Relaxed structures: Cd3S2Te

In Cd3S2Te, every Cd atom was replaced by Zn or Hg. Each began in the structure of Cd3S2Te, and the atoms and the lattice relaxed within its symmetry.

Cd3S2Te (I-4m2), relaxed in r2SCAN+D3(BJ) (our DFT code):
{"group": "I-4m2", "cell": {"a": 4.32, "c": 17.962}, "sites": [["Cd", "2a", 0, 0, 0], ["Cd", "4e", 0, 0, 0.3476], ["S", "4f", 0, 0.5, 0.0757], ["Te", "2d", 0, 0.5, 0.75]]}

Cd3S2Te (I-4m2), relaxed in WC (SIESTA):
{"group": "I-4m2", "cell": {"a": 4.305, "c": 18.031}, "sites": [["Cd", "2a", 0, 0, 0], ["Cd", "4e", 0, 0, 0.3476], ["S", "4f", 0, 0.5, 0.0758], ["Te", "2d", 0, 0.5, 0.75]]}

Zn3S2Te (I-4m2), relaxed in r2SCAN+D3(BJ) (our DFT code):
{"group": "I-4m2", "cell": {"a": 3.981, "c": 16.643}, "sites": [["S", "4f", 0, 0.5, 0.0756], ["Te", "2d", 0, 0.5, 0.75], ["Zn", "2a", 0, 0, 0], ["Zn", "4e", 0, 0, 0.3483]]}

Zn3S2Te (I-4m2), relaxed in WC (SIESTA):
{"group": "I-4m2", "cell": {"a": 4.004, "c": 16.78}, "sites": [["S", "4f", 0, 0.5, 0.0752], ["Te", "2d", 0, 0.5, 0.75], ["Zn", "2a", 0, 0, 0], ["Zn", "4e", 0, 0, 0.3493]]}

Hg3S2Te (I-4m2), relaxed in r2SCAN+D3(BJ) (our DFT code):
{"group": "I-4m2", "cell": {"a": 4.349, "c": 18.086}, "sites": [["Hg", "2a", 0, 0, 0], ["Hg", "4e", 0, 0, 0.3467], ["S", "4f", 0, 0.5, 0.076], ["Te", "2d", 0, 0.5, 0.75]]}

Hg3S2Te (I-4m2), relaxed in WC (SIESTA):
{"group": "I-4m2", "cell": {"a": 4.361, "c": 18.029}, "sites": [["Hg", "2a", 0, 0, 0], ["Hg", "4e", 0, 0, 0.3474], ["S", "4f", 0, 0.5, 0.076], ["Te", "2d", 0, 0.5, 0.75]]}

Hg3S2Te (I-4m2), held on the lattice of Cd3S2Te, relaxed in PBE (our DFT code):
{"group": "I-4m2", "cell": {"a": 4.369, "c": 18.329}, "sites": [["Hg", "2a", 0, 0, 0], ["Hg", "4e", 0, 0, 0.3465], ["S", "4f", 0, 0.5, 0.0763], ["Te", "2d", 0, 0.5, 0.75]]}

Hg3S2Te (I-4m2), held on the lattice of Cd3S2Te, relaxed in PBEsol (GPAW):
{"group": "I-4m2", "cell": {"a": 4.287, "c": 17.939}, "sites": [["Hg", "2a", 0, 0, 0], ["Hg", "4e", 0, 0, 0.3464], ["S", "4f", 0, 0.5, 0.0764], ["Te", "2d", 0, 0.5, 0.75]]}

Hg3S2Te (I-4m2), held on the lattice of Cd3S2Te, relaxed in r2SCAN+D3(BJ) (our DFT code):
{"group": "I-4m2", "cell": {"a": 4.32, "c": 17.957}, "sites": [["Hg", "2a", 0, 0, 0], ["Hg", "4e", 0, 0, 0.3469], ["S", "4f", 0, 0.5, 0.076], ["Te", "2d", 0, 0.5, 0.75]]}

Hg3S2Te (I-4m2), held on the lattice of Cd3S2Te, relaxed in WC (SIESTA):
{"group": "I-4m2", "cell": {"a": 4.305, "c": 18.027}, "sites": [["Hg", "2a", 0, 0, 0], ["Hg", "4e", 0, 0, 0.3475], ["S", "4f", 0, 0.5, 0.076], ["Te", "2d", 0, 0.5, 0.75]]}
